Relaxed structures from a DFT study of Zr on As's site in As2Se3 (C2/m)

They can include metastable forms and reference structures, such as a clean host or a free molecule. Learned potentials proposed many of the starting structures, and made any amorphous part.

A periodic cell (As19Se30Zr, charge +1), relaxed in r2SCAN+rVV10:
50
Lattice="-0.8078 0 9.4708 6.8407 -9.333 0.0162 6.8407 9.333 0.0162" pbc="T T T"
Se 5.104 -5.485 0.326
Se 5.102 5.491 0.329
Se 4.936 -1.792 0.366
Se 11.979 0.003 0.39
Se 4.937 1.803 0.367
As 9.56 -3.782 1.301
As 9.674 0.001 1.335
As 9.562 3.793 1.303
As 2.567 -1.843 1.448
As 2.568 1.852 1.446
Se 7.113 -3.648 2.644
Se 7.142 0.005 2.653
Se 7.119 3.656 2.652
Se 7.018 -7.419 2.834
Se 7.018 7.428 2.844
Se 3.398 -3.732 3.201
Se 3.243 0.004 3.238
Se 3.392 3.741 3.197
Se 10.325 -1.869 3.276
Se 10.325 1.871 3.278
As 7.97 -5.519 4.075
As 8.044 -1.835 4.052
As 8.046 1.839 4.058
As 7.977 5.527 4.083
Zr 1.045 0.011 4.643
As 11.464 0.004 5.172
As 4.9 -5.575 5.328
As 4.778 -1.822 5.348
As 4.904 5.579 5.337
As 4.779 1.83 5.353
Se 2.445 -1.849 6.161
Se 2.446 1.858 6.159
Se 9.556 -3.673 6.319
Se 9.556 3.678 6.317
Se 9.416 0.003 6.421
Se 5.971 -7.578 6.501
Se 5.966 7.582 6.504
Se 5.78 -3.621 6.707
Se 5.728 0.002 6.706
Se 5.789 3.625 6.711
As 3.369 -3.756 8.234
As 10.311 -1.842 8.198
As 10.314 1.844 8.202
As 3.374 3.759 8.232
As 3.238 0.004 8.336
Se 8.027 -1.836 9.121
Se 8.03 1.842 9.123
Se 7.856 -5.528 9.217
Se 7.851 5.531 9.218
Se 0.91 0.001 9.255

A periodic cell (As19Se30Zr, charge -1), relaxed in r2SCAN+rVV10:
50
Lattice="-0.8078 0 9.4708 6.8407 -9.333 0.0162 6.8407 9.333 0.0162" pbc="T T T"
Se 5.125 -5.448 0.323
Se 4.965 -1.774 0.321
Se 11.922 -0.01 0.324
Se 4.964 1.765 0.321
Se 5.121 5.435 0.33
As 9.625 -3.76 1.275
As 9.628 3.745 1.271
As 9.691 -0.011 1.354
As 2.547 -1.8 1.493
As 2.545 1.795 1.489
Se 7.159 -3.621 2.719
Se 7.166 3.61 2.724
Se 7.064 -7.364 2.815
Se 7.169 -0.007 2.761
Se 7.07 7.347 2.826
Se 10.425 -1.874 3.173
Se 3.203 -0.004 3.223
Se 10.428 1.855 3.179
Se 3.48 -3.724 3.257
Se 3.468 3.709 3.253
As 8.039 -5.513 4.105
As 8.18 -1.838 4.104
As 8.183 1.822 4.106
As 8.051 5.496 4.114
Zr 0.926 -0.002 4.743
As 11.874 -0.007 4.919
As 4.853 -5.553 5.264
As 4.672 -1.846 5.306
As 4.677 1.835 5.313
As 4.868 5.545 5.276
Se 9.515 -3.662 6.24
Se 2.365 -1.866 6.197
Se 2.369 1.855 6.199
Se 9.511 3.647 6.244
Se 5.936 -7.616 6.446
Se 5.931 7.596 6.456
Se 5.776 -3.615 6.617
Se 9.057 -0.01 6.617
Se 5.781 3.602 6.629
Se 5.545 -0.006 6.755
As 10.135 -1.733 8.011
As 10.138 1.711 8.015
As 3.381 -3.728 8.315
As 3.227 -0.007 8.269
As 3.38 3.715 8.317
Se 7.871 -5.544 9.2
Se 7.962 -1.921 9.188
Se 7.965 1.905 9.187
Se 7.874 5.525 9.202
Se 0.848 -0.01 9.349

A periodic cell (As19Se30Zr, charge -3), relaxed in r2SCAN+rVV10:
50
Lattice="-0.8078 0 9.4708 6.8407 -9.333 0.0162 6.8407 9.333 0.0162" pbc="T T T"
Se 5.1 -5.424 0.34
Se 4.996 -1.748 0.337
Se 11.883 -0.003 0.322
Se 4.967 1.805 0.349
Se 5.05 5.456 0.38
As 9.593 3.772 1.247
As 9.525 -3.729 1.262
As 9.699 0.021 1.384
As 2.556 -1.804 1.562
As 2.501 1.815 1.561
Se 7.066 -3.558 2.687
Se 7.13 3.597 2.688
Se 7.052 -7.49 2.815
Se 7.129 0.027 2.809
Se 7.092 7.49 2.816
Se 10.367 -1.871 3.119
Se 10.415 1.876 3.136
Se 3.409 -3.728 3.245
Se 3.264 0.03 3.231
Se 3.318 3.755 3.237
As 7.893 -5.48 4.042
As 7.992 5.503 4.045
As 8.14 -1.833 4.075
As 8.195 1.882 4.087
Zr 0.976 -0.002 4.781
As 11.962 -0.036 4.908
As 4.762 -1.76 5.376
As 4.747 1.911 5.375
As 5.029 5.48 5.433
As 5.167 -5.456 5.59
Se 9.579 -3.652 6.176
Se 2.446 -1.849 6.2
Se 2.44 1.897 6.199
Se 9.666 3.678 6.171
Se 6.107 -7.939 6.54
Se 5.993 7.67 6.472
Se 9.107 0.009 6.564
Se 5.63 0.073 6.716
Se 5.827 -3.463 6.771
Se 5.824 3.608 6.772
As 10.095 -1.736 7.997
As 10.115 1.766 7.957
As 3.397 -3.663 8.346
As 3.203 0.031 8.323
As 3.342 3.713 8.37
Se 7.917 -1.892 9.136
Se 7.961 1.943 9.12
Se 7.823 -5.557 9.188
Se 7.864 5.589 9.209
Se 0.875 -0.005 9.331

A periodic cell (As19Se30Zr, charge -2, atomic moments summing to 0.6 μB), relaxed in r2SCAN+rVV10:
50
Lattice="-0.8078 0 9.4708 6.8407 -9.333 0.0162 6.8407 9.333 0.0162" pbc="T T T"
Se 5.112 -5.431 0.34
Se 4.979 -1.752 0.348
Se 11.898 0 0.336
Se 4.961 1.804 0.343
Se 5.077 5.461 0.357
As 9.564 -3.727 1.265
As 9.605 3.761 1.259
As 9.694 0.02 1.388
As 2.558 -1.799 1.543
As 2.523 1.819 1.529
Se 7.111 -3.593 2.711
Se 7.149 3.62 2.71
Se 7.058 -7.414 2.822
Se 7.142 0.023 2.79
Se 7.083 7.426 2.835
Se 10.385 -1.863 3.136
Se 3.45 -3.71 3.238
Se 3.24 0.025 3.231
Se 10.416 1.874 3.155
Se 3.398 3.743 3.236
As 7.983 -5.495 4.082
As 8.159 -1.829 4.092
As 8.187 1.859 4.096
As 8.034 5.515 4.083
Zr 0.964 0.008 4.778
As 11.944 -0.021 4.931
As 4.731 1.881 5.347
As 4.724 -1.772 5.355
As 4.973 5.516 5.37
As 5.051 -5.453 5.457
Se 9.562 -3.647 6.202
Se 2.412 -1.847 6.207
Se 2.425 1.891 6.197
Se 9.624 3.677 6.21
Se 6.062 -7.819 6.506
Se 5.959 7.623 6.479
Se 9.094 0.012 6.588
Se 5.823 -3.491 6.715
Se 5.603 0.054 6.745
Se 5.815 3.616 6.718
As 10.105 -1.725 8.014
As 10.132 1.742 7.998
As 3.385 -3.687 8.343
As 3.205 0.024 8.316
As 3.354 3.728 8.347
Se 7.964 1.936 9.148
Se 7.845 -5.543 9.191
Se 7.927 -1.895 9.161
Se 7.871 5.571 9.206
Se 0.863 0.006 9.339

A periodic cell (As19Se30Zr, atomic moments summing to 0.6 μB), relaxed in r2SCAN+rVV10:
50
Lattice="-0.8078 0 9.4708 6.8407 -9.333 0.0162 6.8407 9.333 0.0162" pbc="T T T"
Se 5.113 -5.452 0.332
Se 4.94 -1.79 0.34
Se 4.94 1.781 0.34
Se 5.109 5.438 0.338
Se 11.961 -0.01 0.352
As 9.61 -3.781 1.27
As 9.691 -0.012 1.341
As 9.613 3.766 1.267
As 2.54 -1.823 1.492
As 2.539 1.818 1.488
Se 7.125 -3.628 2.679
Se 7.153 -0.007 2.674
Se 7.134 3.617 2.686
Se 7.034 -7.381 2.818
Se 7.04 7.366 2.829
Se 3.437 -3.74 3.233
Se 10.373 -1.866 3.229
Se 3.188 -0.003 3.234
Se 10.377 1.844 3.237
Se 3.426 3.726 3.229
As 7.997 -5.508 4.079
As 8.096 -1.835 4.063
As 8.099 1.818 4.066
As 8.01 5.493 4.088
Zr 0.923 -0.003 4.711
As 11.677 -0.004 5.037
As 4.86 -5.554 5.275
As 4.715 -1.814 5.326
As 4.72 1.805 5.333
As 4.877 5.546 5.289
Se 2.393 -1.855 6.177
Se 2.397 1.846 6.177
Se 9.538 -3.67 6.267
Se 9.532 3.655 6.271
Se 5.952 -7.611 6.462
Se 9.323 -0.009 6.525
Se 5.947 7.59 6.472
Se 5.755 -3.618 6.652
Se 5.665 -0.007 6.735
Se 5.763 3.605 6.664
As 10.242 -1.783 8.086
As 10.245 1.761 8.091
As 3.369 -3.737 8.288
As 3.225 -0.007 8.306
As 3.368 3.722 8.289
Se 8.013 -1.873 9.131
Se 8.017 1.858 9.132
Se 7.856 -5.536 9.21
Se 7.857 5.517 9.214
Se 0.878 -0.01 9.308

A periodic cell (As19Se30Zr, charge +1), relaxed in r2SCAN+rVV10:
50
Lattice="-0.8078 0 9.4708 6.8407 -9.333 0.0162 6.8407 9.333 0.0162" pbc="T T T"
Se 5.021 -5.637 0.325
Se 5.123 -1.892 0.324
Se 5.125 1.892 0.319
Se 5.027 5.637 0.321
Se 11.852 -0.001 0.363
As 9.525 -3.685 1.308
As 2.792 -1.889 1.333
As 9.538 0.001 1.323
As 2.792 1.889 1.332
As 9.521 3.686 1.31
Se 7.115 -7.458 2.724
Se 7.036 -3.772 2.676
Se 7.006 -0.003 2.674
Se 7.028 3.77 2.672
Se 7.109 7.459 2.722
Se 10.221 -1.861 3.236
Se 10.215 1.861 3.234
Se 3.44 -3.749 3.257
Se 3.466 -0.003 3.261
Se 3.446 3.744 3.259
As 7.96 -1.876 4.033
As 7.952 1.873 4.029
As 8.031 -5.607 4.117
As 1.203 -0.002 4.074
As 8.024 5.605 4.112
As 4.75 -1.943 5.338
As 4.748 1.941 5.337
As 4.817 -5.628 5.407
As 11.686 0.003 5.435
As 4.812 5.628 5.403
Se 2.54 -1.878 6.331
Se 9.445 0.001 6.314
Se 2.541 1.873 6.331
Se 9.435 -3.713 6.352
Se 9.438 3.713 6.355
Se 5.813 -3.742 6.71
Se 5.737 -0.003 6.669
Se 5.81 3.741 6.707
Se 5.808 -7.48 6.79
Se 5.806 7.483 6.785
Zr 3.429 -0.002 8.12
As 3.384 -3.836 8.197
As 10.202 -1.831 8.171
As 10.203 1.83 8.173
As 3.389 3.833 8.197
Se 7.908 -5.61 9.207
Se 7.864 -1.87 9.174
Se 7.863 1.863 9.174
Se 7.906 5.608 9.204
Se 1.062 -0.001 9.258

A periodic cell (As19Se30Zr, charge -1), relaxed in r2SCAN+rVV10:
50
Lattice="-0.8078 0 9.4708 6.8407 -9.333 0.0162 6.8407 9.333 0.0162" pbc="T T T"
Se 5.143 1.822 0.256
Se 4.933 5.634 0.348
Se 4.934 -5.678 0.375
Se 5.12 -1.991 0.352
Se 11.741 -0.04 0.381
As 2.773 -1.859 1.228
As 2.86 1.715 1.243
As 9.443 -3.794 1.317
As 9.407 -0.015 1.319
As 9.46 3.77 1.4
Se 7.131 -7.509 2.698
Se 6.961 -3.809 2.716
Se 6.952 -0.002 2.709
Se 6.986 3.787 2.685
Se 7.113 7.485 2.744
Se 3.419 3.789 3.135
Se 3.419 -3.786 3.152
Se 10.126 -1.871 3.176
Se 3.517 -0.034 3.179
Se 10.167 1.851 3.18
As 7.887 -1.898 4.045
As 7.928 1.877 4.017
As 8.035 -5.646 4.051
As 1.283 -0.009 4.05
As 8.039 5.624 4.082
As 4.922 2.223 5.33
As 11.665 -0.013 5.422
As 4.774 5.767 5.383
As 4.901 -5.704 5.492
As 5.094 -1.957 6.023
Se 2.68 -1.92 6.19
Se 9.38 -3.73 6.32
Se 9.403 -0.002 6.258
Se 2.713 1.851 6.287
Se 9.453 3.668 6.319
Se 6.025 0.576 6.629
Se 5.842 4.019 6.712
Se 5.817 -7.599 6.788
Se 5.788 7.526 6.778
Se 5.837 -4.133 7.059
Zr 3.771 -0.206 7.882
As 3.344 -3.938 8.233
As 10.076 -1.868 8.197
As 10.063 1.775 8.212
As 3.349 3.773 8.18
Se 7.906 -5.704 9.144
Se 7.775 -1.871 9.117
Se 1.264 -0.046 9.055
Se 7.787 1.854 9.152
Se 7.83 5.594 9.192

A periodic cell (As19Se30Zr, charge -1), relaxed in r2SCAN+rVV10:
50
Lattice="-0.8078 0 9.4708 6.8407 -9.333 0.0162 6.8407 9.333 0.0162" pbc="T T T"
Se 5.12 1.913 0.233
Se 5.028 5.673 0.247
Se 5.064 -5.601 0.322
Se 5.121 -1.859 0.269
Se 11.876 0.006 0.335
As 9.556 -3.65 1.186
As 2.788 -1.906 1.257
As 2.808 1.915 1.373
As 9.62 0.139 1.491
As 9.627 3.6 1.482
Se 6.967 0.012 2.645
Se 6.969 3.812 2.598
Se 7.242 -7.428 2.794
Se 7.087 -3.728 2.759
Se 7.187 7.503 2.808
Se 10.324 1.873 3.085
Se 3.499 -3.779 3.292
Se 10.267 -1.795 3.271
Se 3.622 0.027 3.257
Se 3.593 3.777 3.262
As 8.001 -1.822 4.052
As 1.385 0.054 4.147
As 7.262 1.937 4.128
As 8.063 5.587 4.091
As 8.19 -5.576 4.195
As 4.893 1.962 5.028
As 4.778 -1.9 5.349
As 4.774 -5.602 5.43
As 11.628 0.032 5.432
As 4.826 5.672 5.356
Se 9.432 -3.681 6.268
Se 2.526 -1.871 6.263
Se 9.399 0.057 6.358
Se 9.394 3.729 6.402
Se 2.358 1.864 6.468
Se 5.714 0.033 6.632
Se 5.779 3.764 6.627
Se 5.811 -3.748 6.701
Se 5.801 7.535 6.746
Se 5.766 -7.46 6.786
Zr 3.326 0.048 8.047
As 3.35 3.723 8.051
As 3.344 -3.852 8.237
As 10.164 -1.778 8.209
As 10.172 1.852 8.182
Se 7.857 -1.922 9.125
Se 7.911 -5.608 9.247
Se 7.878 1.891 9.239
Se 7.9 5.71 9.181
Se 1.045 0.003 9.354

A periodic cell (As19Se30Zr, charge -1), relaxed in r2SCAN+rVV10:
50
Lattice="-0.8078 0 9.4708 6.8407 -9.333 0.0162 6.8407 9.333 0.0162" pbc="T T T"
Se 5.148 1.892 0.235
Se 5.032 -5.671 0.264
Se 4.988 5.629 0.28
Se 5.091 -1.848 0.353
Se 11.835 -0.08 0.401
As 2.771 -1.859 1.185
As 9.456 -3.687 1.275
As 9.563 0.034 1.342
As 9.567 3.741 1.366
As 2.897 1.953 1.537
Se 7.116 3.726 2.645
Se 6.956 -3.771 2.71
Se 7.131 -7.468 2.76
Se 7 0.015 2.751
Se 7.063 7.45 2.832
Se 3.485 -3.787 3.186
Se 10.289 1.848 3.187
Se 3.68 3.685 3.247
Se 10.202 -1.881 3.293
Se 3.492 -0.032 3.297
As 8.027 1.875 4.042
As 7.945 -1.887 4.074
As 1.231 -0.035 4.135
As 8.106 5.568 4.084
As 7.626 -5.611 4.297
As 4.483 2.142 4.982
As 5.25 -5.651 5.187
As 4.849 -1.929 5.439
As 11.582 0.008 5.404
As 4.654 5.701 5.372
Se 2.551 -1.918 6.284
Se 9.342 0.01 6.296
Se 2.46 1.856 6.327
Se 9.307 -3.711 6.373
Se 9.222 3.66 6.518
Se 5.658 3.784 6.524
Se 5.785 -7.507 6.739
Se 5.83 -3.844 6.735
Se 5.76 -0.124 6.724
Se 5.711 7.521 6.791
As 3.279 -4.012 8.04
Zr 3.457 -0.061 8.088
As 10.076 1.91 8.079
As 10.185 -1.827 8.228
As 3.359 3.776 8.159
Se 7.812 -1.915 9.238
Se 1.097 0.011 9.241
Se 7.832 1.812 9.234
Se 7.868 5.602 9.218
Se 7.9 -5.644 9.281

A periodic cell (As39Se60Zr, charge +1), relaxed in r2SCAN+rVV10:
100
Lattice="-13.6814 0 -0.0324 -6.0329 9.333 -9.487 -6.0329 -9.333 -9.487" pbc="T T T"
Se -13.885 0 -18.646
As -16.225 0.003 -17.673
Se -11.844 -1.862 -16.254
Se -11.846 1.865 -16.254
Se -18.68 0.001 -16.241
Se -15.431 -1.862 -15.814
Se -22.286 0.002 -15.825
Se -15.433 1.864 -15.814
As -10.864 -3.748 -14.89
As -17.665 -1.868 -14.878
As -10.85 0.002 -14.887
As -17.667 1.869 -14.878
As -10.866 3.75 -14.891
As -20.986 -1.934 -13.708
As -20.985 1.936 -13.709
As -14.079 -3.734 -13.598
As -14.077 0 -13.591
As -14.081 3.734 -13.598
Se -16.319 -3.731 -12.679
Se -9.493 -1.872 -12.652
Se -16.319 -0.001 -12.681
Se -9.489 1.87 -12.652
Se -16.32 3.73 -12.677
Se -9.499 -5.612 -12.645
Se -9.503 5.612 -12.645
Se -19.934 -3.753 -12.328
Se -19.964 0 -12.323
Se -19.934 3.756 -12.327
Se -13.088 -5.601 -12.229
Se -13.086 -1.864 -12.213
Se -13.086 1.863 -12.212
Se -13.088 5.6 -12.23
Zr -8.636 -0.002 -10.858
As -8.722 -7.496 -10.798
As -15.546 -5.602 -10.817
As -8.71 -3.828 -10.793
As -15.54 -1.867 -10.82
As -15.54 1.865 -10.822
As -8.71 3.822 -10.795
As -15.545 5.597 -10.817
As -8.724 7.493 -10.8
Se -11.057 -7.469 -9.817
Se -17.89 -5.601 -9.844
Se -11.036 -3.739 -9.819
Se -17.897 -1.873 -9.849
Se -11.046 0.002 -9.793
Se -17.895 1.876 -9.848
Se -11.036 3.74 -9.819
Se -17.889 5.602 -9.843
Se -11.059 7.472 -9.817
Se -14.682 -7.466 -9.187
Se -7.843 -5.623 -9.176
Se -14.683 -3.727 -9.189
Se -7.806 -1.896 -9.184
Se -14.694 0 -9.176
Se -7.806 1.896 -9.185
Se -14.682 3.727 -9.19
Se -7.845 5.623 -9.178
Se -14.681 7.465 -9.187
As -17.02 -7.464 -8.223
As -10.186 -5.618 -8.171
As -17.028 -3.712 -8.234
As -10.15 -1.869 -8.193
As -17.024 0.002 -8.217
As -10.151 1.879 -8.188
As -17.027 3.716 -8.234
As -10.186 5.624 -8.172
As -17.019 7.467 -8.222
Se -12.633 -5.602 -6.77
Se -5.814 -3.739 -6.775
Se -12.612 -1.874 -6.765
Se -5.835 0.002 -6.772
Se -12.613 1.879 -6.764
Se -5.814 3.742 -6.777
Se -12.633 5.605 -6.77
Se -16.267 -1.859 -6.353
Se -16.265 1.86 -6.351
Se -16.252 -5.598 -6.31
Se -9.404 -3.738 -6.313
Se -9.38 0.002 -6.32
Se -9.406 3.741 -6.312
Se -16.248 5.599 -6.311
As -11.633 -3.734 -5.378
As -4.828 -1.858 -5.406
As -11.616 0.002 -5.392
As -4.826 1.859 -5.406
As -11.633 3.738 -5.377
As -14.925 -3.701 -4.165
As -14.921 3.7 -4.166
As -8.058 -1.868 -4.123
As -14.907 0.001 -4.147
As -8.058 1.867 -4.122
Se -10.296 -1.868 -3.193
Se -3.47 0 -3.18
Se -10.295 1.867 -3.192
Se -13.908 -1.857 -2.778
Se -13.906 1.855 -2.777
Se -7.062 -0.001 -2.746
As -9.509 -0.003 -1.33
Se -11.854 0 -0.344

A periodic cell (As39Se60Zr, charge -1), relaxed in r2SCAN+rVV10:
100
Lattice="-13.6814 0 -0.0324 -6.0329 9.333 -9.487 -6.0329 -9.333 -9.487" pbc="T T T"
Se -13.92 -0.021 -18.629
As -16.265 -0.029 -17.639
Se -11.804 -1.844 -16.206
Se -18.689 -0.009 -16.226
Se -11.814 1.866 -16.233
Se -15.491 -1.885 -15.808
Se -22.233 -0.005 -15.83
Se -15.43 1.848 -15.83
As -10.829 -3.75 -14.897
As -17.644 1.858 -14.869
As -10.867 3.755 -14.903
As -17.733 -1.888 -14.839
As -10.765 -0.02 -14.845
As -14.114 -3.753 -13.624
As -14.038 -0.012 -13.594
As -20.812 2.162 -13.65
As -14.087 3.721 -13.607
As -20.744 -1.935 -13.057
Se -9.468 -1.912 -12.766
Se -9.502 -5.654 -12.654
Se -16.345 -3.742 -12.677
Se -16.285 0.005 -12.706
Se -9.346 1.85 -12.661
Se -16.319 3.719 -12.671
Se -9.517 5.612 -12.648
Se -13.098 -5.608 -12.266
Se -19.645 0.618 -12.264
Se -19.899 4.006 -12.296
Se -13.081 -1.887 -12.231
Se -13.053 1.857 -12.237
Se -13.097 5.589 -12.246
Se -19.945 -4.057 -12.017
Zr -8.258 -0.191 -11.116
As -8.791 -7.548 -10.781
As -15.57 -5.629 -10.8
As -8.722 -3.904 -10.764
As -15.575 -1.868 -10.841
As -15.537 1.881 -10.781
As -8.688 3.768 -10.789
As -15.558 5.599 -10.802
As -8.774 7.459 -10.761
Se -17.915 -1.837 -9.906
Se -10.833 -0.042 -9.936
Se -11.007 3.687 -9.856
Se -11.1 -7.493 -9.811
Se -17.888 -5.644 -9.832
Se -11.092 -3.765 -9.789
Se -17.855 1.914 -9.818
Se -17.882 5.606 -9.81
Se -11.086 7.442 -9.794
Se -14.673 -7.479 -9.181
Se -14.728 -3.734 -9.18
Se -7.787 -1.97 -9.16
Se -14.698 -0.014 -9.17
Se -7.78 1.829 -9.233
Se -14.653 3.747 -9.172
Se -14.673 7.465 -9.18
Se -7.9 -5.656 -9.149
Se -7.869 5.616 -9.128
As -10.146 -1.855 -8.284
As -10.09 1.769 -8.312
As -17.006 -7.499 -8.155
As -17.066 -3.739 -8.245
As -17.037 0.017 -8.233
As -16.989 3.768 -8.158
As -16.996 7.463 -8.169
As -10.235 -5.605 -8.147
As -10.19 5.564 -8.134
Se -5.86 -3.759 -6.77
Se -12.636 -1.863 -6.797
Se -5.858 0.002 -6.804
Se -12.632 1.847 -6.804
Se -5.796 3.723 -6.802
Se -12.654 -5.605 -6.744
Se -12.664 5.574 -6.732
Se -16.28 -5.541 -6.38
Se -16.321 -1.861 -6.373
Se -9.42 -3.761 -6.316
Se -9.381 -0.022 -6.331
Se -16.28 1.849 -6.339
Se -9.395 3.721 -6.313
Se -16.237 5.608 -6.346
As -11.648 -3.71 -5.397
As -4.871 -1.868 -5.433
As -11.63 -0.004 -5.44
As -4.856 1.851 -5.433
As -11.638 3.68 -5.407
As -14.926 -3.571 -4.148
As -8.083 -1.878 -4.13
As -14.942 -0.007 -4.142
As -8.082 1.852 -4.136
As -14.871 3.647 -4.078
Se -10.31 -1.878 -3.186
Se -3.51 -0.023 -3.166
Se -10.309 1.853 -3.19
Se -13.921 -1.794 -2.756
Se -7.071 -0.016 -2.769
Se -13.917 1.77 -2.764
As -9.53 -0.007 -1.311
Se -11.853 -0.002 -0.32

A periodic cell (As19Se30Zr, charge -1), relaxed in r2SCAN+rVV10:
50
Lattice="-0.8078 0 9.4708 6.8407 -9.333 0.0162 6.8407 9.333 0.0162" pbc="T T T"
Se 5.09 -1.895 0.235
Se 5.083 1.869 0.222
Se 4.964 -5.641 0.252
Se 11.856 0.05 0.286
Se 5.053 5.614 0.259
As 2.741 1.89 1.226
As 9.487 3.697 1.194
As 9.639 -3.541 1.445
As 2.76 -1.909 1.401
As 9.613 -0.103 1.467
Se 7.005 -3.764 2.673
Se 6.986 -0.016 2.685
Se 7.031 3.729 2.734
Se 7.158 -7.451 2.792
Se 7.223 7.456 2.758
Se 10.438 -1.835 3.031
Se 3.502 -3.763 3.185
Se 3.572 -0.022 3.202
Se 10.257 1.829 3.241
Se 3.518 3.778 3.311
As 7.994 1.857 4.046
As 8.082 -5.579 4.129
As 1.358 -0.012 4.113
As 7.459 -1.895 4.193
As 8.147 5.58 4.164
As 5.104 -1.911 5.127
As 4.707 1.971 5.251
As 4.798 -5.622 5.352
As 11.57 0.016 5.397
As 4.705 5.63 5.366
Se 2.497 1.864 6.234
Se 9.399 3.734 6.227
Se 9.346 -0.025 6.326
Se 9.344 -3.692 6.366
Se 2.361 -1.841 6.423
Se 5.712 -0.007 6.633
Se 5.771 3.767 6.615
Se 5.776 -7.482 6.702
Se 5.804 -3.743 6.679
Se 5.726 7.497 6.725
Zr 3.296 -0.062 8.024
As 3.288 -3.667 8.063
As 10.164 -1.809 8.139
As 10.124 1.843 8.192
As 3.316 3.85 8.205
Se 7.823 1.923 9.108
Se 7.881 -5.669 9.171
Se 7.869 -1.885 9.227
Se 7.849 5.623 9.214
Se 1 0.029 9.309

A periodic cell (As19Se30Zr, charge -1), relaxed in r2SCAN+rVV10:
50
Lattice="-0.8078 0 9.4708 6.8407 -9.333 0.0162 6.8407 9.333 0.0162" pbc="T T T"
Se 4.979 -5.633 0.265
Se 5.087 -1.886 0.252
Se 11.845 0.044 0.331
Se 5.09 1.893 0.265
Se 5.042 5.635 0.313
As 9.502 3.695 1.205
As 2.752 1.926 1.255
As 2.777 -1.886 1.407
As 9.615 -3.558 1.482
As 9.596 -0.096 1.497
Se 6.962 -3.767 2.632
Se 6.948 0.012 2.665
Se 7.164 -7.459 2.815
Se 7.045 3.753 2.76
Se 7.214 7.468 2.795
Se 10.342 -1.832 3.077
Se 3.539 -3.746 3.246
Se 3.587 0 3.255
Se 10.239 1.839 3.273
Se 3.484 3.802 3.313
As 8.046 -5.555 4.116
As 7.97 1.857 4.061
As 7.304 -1.895 4.161
As 1.358 -0.019 4.156
As 8.158 5.608 4.201
As 4.947 -1.917 5.087
As 4.731 1.949 5.325
As 4.796 -5.626 5.374
As 11.581 0.011 5.432
As 4.725 5.639 5.418
Se 2.495 1.903 6.267
Se 9.398 3.725 6.264
Se 9.355 -3.689 6.405
Se 9.355 -0.018 6.366
Se 2.338 -1.827 6.462
Se 5.682 -0.003 6.642
Se 5.767 -7.49 6.744
Se 5.772 -3.73 6.664
Se 5.774 3.78 6.68
Se 5.732 7.502 6.774
As 3.308 -3.692 8.083
Zr 3.282 -0.026 8.058
As 10.146 -1.813 8.18
As 10.12 1.824 8.215
As 3.316 3.878 8.239
Se 7.82 1.947 9.132
Se 7.875 -5.67 9.19
Se 7.857 -1.867 9.252
Se 7.869 5.643 9.252
Se 1 0.035 9.357

A periodic cell (As39Se60Zr, charge -1), relaxed in r2SCAN+rVV10:
100
Lattice="-13.6814 0 -0.0324 -6.0329 9.333 -9.487 -6.0329 -9.333 -9.487" pbc="T T T"
Se -13.837 0.022 -18.702
As -16.101 -0.096 -17.497
Se -11.77 -1.86 -16.267
Se -18.669 0.013 -16.191
Se -11.828 1.861 -16.224
Se -15.244 -1.844 -15.94
Se -22.246 -0.009 -15.837
Se -15.386 1.837 -15.715
As -10.803 -0.001 -14.883
As -10.787 -3.74 -14.848
As -17.618 1.865 -14.807
As -10.848 3.749 -14.85
As -18.069 -1.858 -14.67
As -20.447 -1.88 -13.803
As -20.993 1.932 -13.71
As -14.088 -3.734 -13.568
As -14.095 0.014 -13.558
As -14.074 3.731 -13.586
Se -9.507 -5.562 -12.713
Se -9.504 1.842 -12.686
Se -9.533 5.622 -12.661
Se -16.315 -3.708 -12.621
Se -16.321 -0.004 -12.609
Se -16.312 3.725 -12.647
Se -9.636 -1.844 -12.53
Se -19.912 -3.741 -12.254
Se -19.959 0.019 -12.255
Se -19.957 3.748 -12.317
Se -13.061 -5.582 -12.232
Se -13.07 1.855 -12.214
Se -13.077 5.602 -12.237
Se -13.122 -1.851 -12.135
As -8.822 -3.622 -10.935
Zr -8.747 -0.072 -10.884
As -15.542 -5.583 -10.78
As -15.501 -1.856 -10.803
As -15.552 1.861 -10.774
As -15.51 5.612 -10.782
As -8.727 7.497 -10.793
As -8.716 -7.45 -10.73
As -8.737 3.805 -10.748
Se -11.046 -7.402 -9.806
Se -17.87 -5.601 -9.831
Se -17.908 -1.879 -9.797
Se -17.882 1.874 -9.831
Se -11.052 3.685 -9.794
Se -17.865 5.606 -9.828
Se -11.075 -3.723 -9.719
Se -11.097 0.029 -9.656
Se -11.015 7.477 -9.724
Se -7.848 -5.648 -9.182
Se -7.821 -1.888 -9.189
Se -7.825 1.9 -9.238
Se -7.795 5.611 -9.233
Se -14.639 7.473 -9.183
Se -14.657 -7.46 -9.149
Se -14.677 -3.728 -9.145
Se -14.686 0.009 -9.128
Se -14.662 3.741 -9.141
As -16.983 -7.484 -8.188
As -10.168 -5.634 -8.245
As -17.034 -3.693 -8.217
As -17.028 0.003 -8.196
As -10.192 1.922 -8.227
As -16.994 3.756 -8.18
As -17.021 7.468 -8.186
As -10.138 -1.877 -8.09
As -10.061 5.758 -7.993
Se -12.62 -5.623 -6.681
Se -5.803 -3.74 -6.727
Se -12.572 -1.873 -6.687
Se -5.808 0.007 -6.719
Se -12.557 1.917 -6.68
Se -5.781 3.75 -6.725
Se -12.61 5.612 -6.699
Se -16.212 5.614 -6.356
Se -16.23 -5.611 -6.261
Se -16.249 -1.857 -6.349
Se -16.237 1.873 -6.324
Se -9.369 -3.735 -6.239
Se -9.335 0.001 -6.237
Se -9.32 3.797 -6.208
As -11.6 -3.76 -5.312
As -4.791 -1.853 -5.345
As -11.562 0.023 -5.314
As -4.79 1.873 -5.349
As -11.544 3.765 -5.286
As -14.948 -3.706 -4.153
As -14.914 3.746 -4.164
As -8.083 -1.865 -4.15
As -14.926 0.024 -4.143
As -8.045 1.879 -4.119
Se -3.488 0.005 -3.208
Se -10.281 1.882 -3.177
Se -10.293 -1.864 -3.142
Se -13.908 -1.847 -2.794
Se -7.045 0.001 -2.761
Se -13.904 1.89 -2.792
As -9.47 -0.013 -1.302
Se -11.825 0.016 -0.337
